Relaxed structures: PtSn4

In PtSn4, every Pt atom was replaced by Pd, Ir or Au. Each began in the structure of PtSn4, and the atoms and the lattice relaxed within its symmetry.

PtSn4 (Ccce), relaxed in PBE (SIESTA):
{"group": "Ccce", "origin": 2, "cell": {"a": 6.568, "b": 11.637, "c": 6.564}, "sites": [["Pt", "4a", 0, 0.25, 0.25], ["Sn", "16i", 0.1656, 0.1245, 0.5834]]}

PdSn4 (Ccce), relaxed in PBE (SIESTA):
{"group": "Ccce", "origin": 2, "cell": {"a": 6.573, "b": 11.72, "c": 6.561}, "sites": [["Pd", "4a", 0, 0.25, 0.25], ["Sn", "16i", 0.1686, 0.1242, 0.579]]}

IrSn4 (Ccce), relaxed in PBE (SIESTA):
{"group": "Ccce", "origin": 2, "cell": {"a": 6.458, "b": 11.698, "c": 6.404}, "sites": [["Ir", "4a", 0, 0.25, 0.25], ["Sn", "16i", 0.1739, 0.1233, 0.5763]]}

AuSn4 (Ccce), held on the lattice of PtSn4, relaxed in PBEsol (VASP):
{"group": "Ccce", "origin": 2, "cell": {"a": 6.425, "b": 11.364, "c": 6.42}, "sites": [["Au", "4a", 0, 0.25, 0.25], ["Sn", "16i", 0.1593, 0.1185, 0.5842]]}

AuSn4 (Ccce), held on the lattice of PtSn4, relaxed in PBE (SIESTA):
{"group": "Ccce", "origin": 2, "cell": {"a": 6.568, "b": 11.637, "c": 6.563}, "sites": [["Au", "4a", 0, 0.25, 0.25], ["Sn", "16i", 0.1597, 0.1187, 0.5838]]}
